Relaxed structures: ZrSnPt3Se10

In ZrSnPt3Se10, one Se atom in 30 (site 7 of 10) was replaced by As, Br or Bi. All runs used one cell of 45 atoms, in which the atoms and the lattice relaxed.

ZrSnPt3Se10 (P3m1), relaxed in vdW-DF2 (VASP):
{"group": "P3m1", "cell": {"a": 3.914, "c": 29.736}, "sites": [["Pt", "1a", 0, 0, 0.0006], ["Pt", "1a", 0, 0, 0.1869], ["Pt", "1a", 0, 0, 0.8135], ["Se", "1b", "1/3", "2/3", 0.1418], ["Se", "1b", "1/3", "2/3", 0.3337], ["Se", "1b", "1/3", "2/3", 0.5555], ["Se", "1b", "1/3", "2/3", 0.7682], ["Se", "1b", "1/3", "2/3", 0.9553], ["Se", "1c", "2/3", "1/3", 0.0458], ["Se", "1c", "2/3", "1/3", 0.2323], ["Se", "1c", "2/3", "1/3", 0.4461], ["Se", "1c", "2/3", "1/3", 0.6627], ["Se", "1c", "2/3", "1/3", 0.8586], ["Sn", "1a", 0, 0, 0.3901], ["Zr", "1a", 0, 0, 0.6089]]}

As substituting for Se (site 7 of 10) in ZrSnPt3Se10 (P3m1), 1 in 30, relaxed in r2SCAN+D3(BJ) (our DFT code):
{"group": "P31m", "cell": {"a": 6.523, "c": 27.613}, "sites": [["As", "1a", 0, 0, 0.7718], ["Pt", "3c", 0, 0.6662, 0.9967], ["Pt", "3c", 0, 0.6666, 0.1813], ["Pt", "3c", 0, 0.6678, 0.8164], ["Se", "1a", 0, 0, 0.1353], ["Se", "1a", 0, 0, 0.3324], ["Se", "1a", 0, 0, 0.5578], ["Se", "1a", 0, 0, 0.9502], ["Se", "2b", "1/3", "2/3", 0.1354], ["Se", "2b", "1/3", "2/3", 0.3324], ["Se", "2b", "1/3", "2/3", 0.5578], ["Se", "2b", "1/3", "2/3", 0.7706], ["Se", "2b", "1/3", "2/3", 0.9507], ["Se", "3c", 0, 0.3236, 0.8627], ["Se", "3c", 0, 0.3322, 0.0428], ["Se", "3c", 0, 0.3322, 0.6734], ["Se", "3c", 0, 0.3333, 0.2277], ["Se", "3c", 0, "1/3", 0.4468], ["Sn", "3c", 0, 0.6667, 0.6155], ["Zr", "3c", 0, "2/3", 0.3897]]}

As substituting for Se (site 7 of 10) in ZrSnPt3Se10 (P3m1), 1 in 30, relaxed in rVV10 (our DFT code):
{"group": "P31m", "cell": {"a": 6.666, "c": 27.51}, "sites": [["As", "1a", 0, 0, 0.7676], ["Pt", "3c", 0, 0.6661, 0.9978], ["Pt", "3c", 0, 0.6665, 0.1833], ["Pt", "3c", 0, 0.6678, 0.8133], ["Se", "1a", 0, 0, 0.1361], ["Se", "1a", 0, 0, 0.3322], ["Se", "1a", 0, 0, 0.5553], ["Se", "1a", 0, 0, 0.95], ["Se", "2b", "1/3", "2/3", 0.1362], ["Se", "2b", "1/3", "2/3", 0.3322], ["Se", "2b", "1/3", "2/3", 0.5554], ["Se", "2b", "1/3", "2/3", 0.7665], ["Se", "2b", "1/3", "2/3", 0.9505], ["Se", "3c", 0, 0.3239, 0.8611], ["Se", "3c", 0, 0.3314, 0.6749], ["Se", "3c", 0, 0.3321, 0.045], ["Se", "3c", 0, 0.3333, 0.2309], ["Se", "3c", 0, 0.3333, 0.448], ["Sn", "3c", 0, 0.6668, 0.6146], ["Zr", "3c", 0, 0.6666, 0.3904]]}

As substituting for Se (site 7 of 10) in ZrSnPt3Se10 (P3m1), 1 in 30, relaxed in vdW-DF2 (VASP):
{"group": "P31m", "cell": {"a": 6.803, "c": 29.252}, "sites": [["As", "1a", 0, 0, 0.7689], ["Pt", "3c", 0, 0.6662, 0.9969], ["Pt", "3c", 0, 0.6666, 0.1848], ["Pt", "3c", 0, 0.6694, 0.8125], ["Se", "1a", 0, 0, 0.1392], ["Se", "1a", 0, 0, 0.3373], ["Se", "1a", 0, 0, 0.5566], ["Se", "1a", 0, 0, 0.9508], ["Se", "2b", "1/3", "2/3", 0.1392], ["Se", "2b", "1/3", "2/3", 0.3373], ["Se", "2b", "1/3", "2/3", 0.5567], ["Se", "2b", "1/3", "2/3", 0.7673], ["Se", "2b", "1/3", "2/3", 0.9513], ["Se", "3c", 0, 0.3228, 0.8587], ["Se", "3c", 0, 0.332, 0.6708], ["Se", "3c", 0, 0.3321, 0.0426], ["Se", "3c", 0, 0.3333, 0.2307], ["Se", "3c", 0, 0.3333, 0.4459], ["Sn", "3c", 0, 0.667, 0.6134], ["Zr", "3c", 0, 0.6667, 0.3917]]}

As substituting for Se (site 7 of 10) in ZrSnPt3Se10 (P3m1), 1 in 30, relaxed in r2SCAN+rVV10 (our DFT code):
{"group": "P31m", "cell": {"a": 6.527, "c": 27.679}, "sites": [["As", "1a", 0, 0, 0.7718], ["Pt", "3c", 0, 0.6662, 0.9966], ["Pt", "3c", 0, 0.6666, 0.1814], ["Pt", "3c", 0, 0.6678, 0.8163], ["Se", "1a", 0, 0, 0.1355], ["Se", "1a", 0, 0, 0.3326], ["Se", "1a", 0, 0, 0.5577], ["Se", "1a", 0, 0, 0.9502], ["Se", "2b", "1/3", "2/3", 0.1356], ["Se", "2b", "1/3", "2/3", 0.3326], ["Se", "2b", "1/3", "2/3", 0.5577], ["Se", "2b", "1/3", "2/3", 0.7706], ["Se", "2b", "1/3", "2/3", 0.9507], ["Se", "3c", 0, 0.3237, 0.8625], ["Se", "3c", 0, 0.3322, 0.0427], ["Se", "3c", 0, 0.3323, 0.6732], ["Se", "3c", 0, 0.3333, 0.2278], ["Se", "3c", 0, "1/3", 0.4469], ["Sn", "3c", 0, 0.6667, 0.6153], ["Zr", "3c", 0, "2/3", 0.3899]]}

As substituting for Se (site 7 of 10) in ZrSnPt3Se10 (P3m1), 1 in 30, relaxed in HSE06+D3(BJ) (our DFT code):
{"group": "P31m", "cell": {"a": 6.462, "c": 26.155}, "sites": [["As", "1a", 0, 0, 0.7696], ["Pt", "3c", 0, 0.666, 0.9976], ["Pt", "3c", 0, 0.6664, 0.8165], ["Pt", "3c", 0, 0.6665, 0.18], ["Se", "1a", 0, 0, 0.1321], ["Se", "1a", 0, 0, 0.3283], ["Se", "1a", 0, 0, 0.5564], ["Se", "1a", 0, 0, 0.9493], ["Se", "2b", "1/3", "2/3", 0.1322], ["Se", "2b", "1/3", "2/3", 0.3283], ["Se", "2b", "1/3", "2/3", 0.5564], ["Se", "2b", "1/3", "2/3", 0.7689], ["Se", "2b", "1/3", "2/3", 0.9496], ["Se", "3c", 0, 0.3238, 0.8646], ["Se", "3c", 0, 0.3314, 0.6775], ["Se", "3c", 0, 0.3322, 0.0454], ["Se", "3c", 0, 0.3333, 0.2283], ["Se", "3c", 0, 0.3333, 0.449], ["Sn", "3c", 0, 0.6665, 0.6167], ["Zr", "3c", 0, 0.6667, 0.3888]]}

Br substituting for Se (site 7 of 10) in ZrSnPt3Se10 (P3m1), 1 in 30, relaxed in r2SCAN+D3(BJ) (our DFT code):
{"group": "P31m", "cell": {"a": 6.512, "c": 28.116}, "sites": [["Br", "1a", 0, 0, 0.7673], ["Pt", "3c", 0, 0.6608, 0.8215], ["Pt", "3c", 0, 0.6654, 0.0008], ["Pt", "3c", 0, 0.6665, 0.1827], ["Se", "1a", 0, 0, 0.1373], ["Se", "1a", 0, 0, 0.3311], ["Se", "1a", 0, 0, 0.5524], ["Se", "1a", 0, 0, 0.9544], ["Se", "2b", "1/3", "2/3", 0.1375], ["Se", "2b", "1/3", "2/3", 0.3311], ["Se", "2b", "1/3", "2/3", 0.5521], ["Se", "2b", "1/3", "2/3", 0.7754], ["Se", "2b", "1/3", "2/3", 0.9556], ["Se", "3c", 0, 0.3313, 0.8663], ["Se", "3c", 0, 0.333, 0.0463], ["Se", "3c", 0, 0.3333, 0.4436], ["Se", "3c", 0, 0.3335, 0.2284], ["Se", "3c", 0, 0.3348, 0.6658], ["Sn", "3c", 0, 0.6664, 0.6087], ["Zr", "3c", 0, 0.6666, 0.3875]]}

Br substituting for Se (site 7 of 10) in ZrSnPt3Se10 (P3m1), 1 in 30, relaxed in rVV10 (our DFT code):
{"group": "P31m", "cell": {"a": 6.656, "c": 27.897}, "sites": [["Br", "1a", 0, 0, 0.7633], ["Pt", "3c", 0, 0.6608, 0.8184], ["Pt", "3c", 0, 0.6653, 0.0007], ["Pt", "3c", 0, 0.6664, 0.184], ["Se", "1a", 0, 0, 0.1372], ["Se", "1a", 0, 0, 0.331], ["Se", "1a", 0, 0, 0.5515], ["Se", "1a", 0, 0, 0.9528], ["Se", "2b", "1/3", "2/3", 0.1375], ["Se", "2b", "1/3", "2/3", 0.331], ["Se", "2b", "1/3", "2/3", 0.551], ["Se", "2b", "1/3", "2/3", 0.7709], ["Se", "2b", "1/3", "2/3", 0.9541], ["Se", "3c", 0, 0.3312, 0.8646], ["Se", "3c", 0, 0.3326, 0.0475], ["Se", "3c", 0, 0.3333, 0.4453], ["Se", "3c", 0, 0.3334, 0.231], ["Se", "3c", 0, 0.3361, 0.669], ["Sn", "3c", 0, 0.6661, 0.6096], ["Zr", "3c", 0, 0.6666, 0.3885]]}

Br substituting for Se (site 7 of 10) in ZrSnPt3Se10 (P3m1), 1 in 30, relaxed in vdW-DF2 (VASP):
{"group": "P31m", "cell": {"a": 6.79, "c": 29.774}, "sites": [["Br", "1a", 0, 0, 0.762], ["Pt", "3c", 0, 0.6596, 0.8167], ["Pt", "3c", 0, 0.6654, 0.9995], ["Pt", "3c", 0, 0.6665, 0.1865], ["Se", "1a", 0, 0, 0.1414], ["Se", "1a", 0, 0, 0.3367], ["Se", "1a", 0, 0, 0.5527], ["Se", "1a", 0, 0, 0.9537], ["Se", "2b", "1/3", "2/3", 0.1416], ["Se", "2b", "1/3", "2/3", 0.3367], ["Se", "2b", "1/3", "2/3", 0.5523], ["Se", "2b", "1/3", "2/3", 0.7713], ["Se", "2b", "1/3", "2/3", 0.9547], ["Se", "3c", 0, 0.3306, 0.8611], ["Se", "3c", 0, 0.3328, 0.0447], ["Se", "3c", 0, 0.3333, 0.4436], ["Se", "3c", 0, 0.3334, 0.2316], ["Se", "3c", 0, 0.3356, 0.6646], ["Sn", "3c", 0, 0.6659, 0.6082], ["Zr", "3c", 0, 0.6666, 0.3903]]}

Br substituting for Se (site 7 of 10) in ZrSnPt3Se10 (P3m1), 1 in 30, relaxed in r2SCAN+rVV10 (our DFT code):
{"group": "P31m", "cell": {"a": 6.514, "c": 28.192}, "sites": [["Br", "1a", 0, 0, 0.7672], ["Pt", "3c", 0, 0.6609, 0.8213], ["Pt", "3c", 0, 0.6654, 0.0005], ["Pt", "3c", 0, 0.6665, 0.1829], ["Se", "1a", 0, 0, 0.1376], ["Se", "1a", 0, 0, 0.3313], ["Se", "1a", 0, 0, 0.5524], ["Se", "1a", 0, 0, 0.9542], ["Se", "2b", "1/3", "2/3", 0.1377], ["Se", "2b", "1/3", "2/3", 0.3314], ["Se", "2b", "1/3", "2/3", 0.5522], ["Se", "2b", "1/3", "2/3", 0.7752], ["Se", "2b", "1/3", "2/3", 0.9554], ["Se", "3c", 0, 0.3314, 0.866], ["Se", "3c", 0, 0.3329, 0.046], ["Se", "3c", 0, 0.3333, 0.4438], ["Se", "3c", 0, 0.3334, 0.2285], ["Se", "3c", 0, 0.3348, 0.6657], ["Sn", "3c", 0, 0.6664, 0.6087], ["Zr", "3c", 0, 0.6666, 0.3877]]}

Br substituting for Se (site 7 of 10) in ZrSnPt3Se10 (P3m1), 1 in 30, relaxed in HSE06+D3(BJ) (our DFT code):
{"group": "P31m", "cell": {"a": 6.452, "c": 26.533}, "sites": [["Br", "1a", 0, 0, 0.7678], ["Pt", "3c", 0, 0.6611, 0.8228], ["Pt", "3c", 0, 0.6654, 0.0015], ["Pt", "3c", 0, 0.6665, 0.1806], ["Se", "1a", 0, 0, 0.1333], ["Se", "1a", 0, 0, 0.3262], ["Se", "1a", 0, 0, 0.5509], ["Se", "1a", 0, 0, 0.9529], ["Se", "2b", "1/3", "2/3", 0.1335], ["Se", "2b", "1/3", "2/3", 0.3262], ["Se", "2b", "1/3", "2/3", 0.5505], ["Se", "2b", "1/3", "2/3", 0.7746], ["Se", "2b", "1/3", "2/3", 0.9543], ["Se", "3c", 0, 0.3317, 0.8698], ["Se", "3c", 0, 0.3329, 0.0489], ["Se", "3c", 0, 0.3333, 0.4454], ["Se", "3c", 0, 0.3335, 0.2285], ["Se", "3c", 0, 0.3356, 0.67], ["Sn", "3c", 0, 0.6663, 0.6099], ["Zr", "3c", 0, 0.6666, 0.386]]}

Bi substituting for Se (site 7 of 10) in ZrSnPt3Se10 (P3m1), 1 in 30, relaxed in r2SCAN+D3(BJ) (our DFT code):
{"group": "P31m", "cell": {"a": 6.541, "c": 27.769}, "sites": [["Bi", "1a", 0, 0, 0.7648], ["Pt", "3c", 0, 0.6609, 0.8219], ["Pt", "3c", 0, 0.6658, 0.9989], ["Pt", "3c", 0, 0.6665, 0.1811], ["Se", "1a", 0, 0, 0.1355], ["Se", "1a", 0, 0, 0.331], ["Se", "1a", 0, 0, 0.5544], ["Se", "1a", 0, 0, 0.9525], ["Se", "2b", "1/3", "2/3", 0.1357], ["Se", "2b", "1/3", "2/3", 0.331], ["Se", "2b", "1/3", "2/3", 0.5543], ["Se", "2b", "1/3", "2/3", 0.7759], ["Se", "2b", "1/3", "2/3", 0.9535], ["Se", "3c", 0, 0.3164, 0.8675], ["Se", "3c", 0, 0.3317, 0.0445], ["Se", "3c", 0, 0.3333, 0.227], ["Se", "3c", 0, 0.3333, 0.4444], ["Se", "3c", 0, 0.3348, 0.6693], ["Sn", "3c", 0, 0.6673, 0.6114], ["Zr", "3c", 0, 0.6667, 0.3878]]}

Bi substituting for Se (site 7 of 10) in ZrSnPt3Se10 (P3m1), 1 in 30, relaxed in rVV10 (our DFT code):
{"group": "P31m", "cell": {"a": 6.687, "c": 27.641}, "sites": [["Bi", "1a", 0, 0, 0.7591], ["Pt", "3c", 0, 0.6605, 0.818], ["Pt", "3c", 0, 0.6656, 0.9996], ["Pt", "3c", 0, 0.6664, 0.1832], ["Se", "1a", 0, 0, 0.1364], ["Se", "1a", 0, 0, 0.331], ["Se", "1a", 0, 0, 0.5525], ["Se", "1a", 0, 0, 0.9518], ["Se", "2b", "1/3", "2/3", 0.1366], ["Se", "2b", "1/3", "2/3", 0.331], ["Se", "2b", "1/3", "2/3", 0.5526], ["Se", "2b", "1/3", "2/3", 0.7711], ["Se", "2b", "1/3", "2/3", 0.9528], ["Se", "3c", 0, 0.3162, 0.8652], ["Se", "3c", 0, 0.3314, 0.0464], ["Se", "3c", 0, 0.3332, 0.2303], ["Se", "3c", 0, 0.3334, 0.4458], ["Se", "3c", 0, 0.3356, 0.6719], ["Sn", "3c", 0, 0.6684, 0.6112], ["Zr", "3c", 0, 0.6666, 0.3887]]}

Bi substituting for Se (site 7 of 10) in ZrSnPt3Se10 (P3m1), 1 in 30, relaxed in vdW-DF2 (VASP):
{"group": "P31m", "cell": {"a": 6.827, "c": 29.339}, "sites": [["Bi", "1a", 0, 0, 0.7603], ["Pt", "3c", 0, 0.6627, 0.817], ["Pt", "3c", 0, 0.6658, 0.9983], ["Pt", "3c", 0, 0.6665, 0.1846], ["Se", "1a", 0, 0, 0.1392], ["Se", "1a", 0, 0, 0.3361], ["Se", "1a", 0, 0, 0.5543], ["Se", "1a", 0, 0, 0.9521], ["Se", "2b", "1/3", "2/3", 0.1393], ["Se", "2b", "1/3", "2/3", 0.3361], ["Se", "2b", "1/3", "2/3", 0.5544], ["Se", "2b", "1/3", "2/3", 0.7718], ["Se", "2b", "1/3", "2/3", 0.9532], ["Se", "3c", 0, 0.3155, 0.8626], ["Se", "3c", 0, 0.3315, 0.0437], ["Se", "3c", 0, 0.3332, 0.2301], ["Se", "3c", 0, 0.3334, 0.444], ["Se", "3c", 0, 0.3344, 0.6685], ["Sn", "3c", 0, 0.6679, 0.6107], ["Zr", "3c", 0, 0.6667, 0.3902]]}

Bi substituting for Se (site 7 of 10) in ZrSnPt3Se10 (P3m1), 1 in 30, relaxed in r2SCAN+rVV10 (our DFT code):
{"group": "P31m", "cell": {"a": 6.544, "c": 27.837}, "sites": [["Bi", "1a", 0, 0, 0.7648], ["Pt", "3c", 0, 0.6609, 0.8218], ["Pt", "3c", 0, 0.6658, 0.9989], ["Pt", "3c", 0, 0.6665, 0.1812], ["Se", "1a", 0, 0, 0.1357], ["Se", "1a", 0, 0, 0.3311], ["Se", "1a", 0, 0, 0.5544], ["Se", "1a", 0, 0, 0.9524], ["Se", "2b", "1/3", "2/3", 0.1359], ["Se", "2b", "1/3", "2/3", 0.3311], ["Se", "2b", "1/3", "2/3", 0.5542], ["Se", "2b", "1/3", "2/3", 0.7758], ["Se", "2b", "1/3", "2/3", 0.9534], ["Se", "3c", 0, 0.3165, 0.8674], ["Se", "3c", 0, 0.3317, 0.0444], ["Se", "3c", 0, 0.3333, 0.2271], ["Se", "3c", 0, 0.3333, 0.4444], ["Se", "3c", 0, 0.3348, 0.6692], ["Sn", "3c", 0, 0.6673, 0.6113], ["Zr", "3c", 0, 0.6667, 0.3879]]}

Bi substituting for Se (site 7 of 10) in ZrSnPt3Se10 (P3m1), 1 in 30, relaxed in HSE06+D3(BJ) (our DFT code):
{"group": "P31m", "cell": {"a": 6.476, "c": 26.391}, "sites": [["Bi", "1a", 0, 0, 0.7633], ["Pt", "3c", 0, 0.6591, 0.8223], ["Pt", "3c", 0, 0.6654, 0.0001], ["Pt", "3c", 0, 0.6665, 0.1802], ["Se", "1a", 0, 0, 0.1328], ["Se", "1a", 0, 0, 0.3268], ["Se", "1a", 0, 0, 0.5525], ["Se", "1a", 0, 0, 0.952], ["Se", "2b", "1/3", "2/3", 0.133], ["Se", "2b", "1/3", "2/3", 0.3269], ["Se", "2b", "1/3", "2/3", 0.5523], ["Se", "2b", "1/3", "2/3", 0.7744], ["Se", "2b", "1/3", "2/3", 0.9528], ["Se", "3c", 0, 0.3164, 0.8698], ["Se", "3c", 0, 0.3315, 0.0473], ["Se", "3c", 0, 0.3333, 0.4462], ["Se", "3c", 0, 0.3333, 0.2279], ["Se", "3c", 0, 0.3359, 0.6725], ["Sn", "3c", 0, 0.6674, 0.6118], ["Zr", "3c", 0, 0.6666, 0.3867]]}
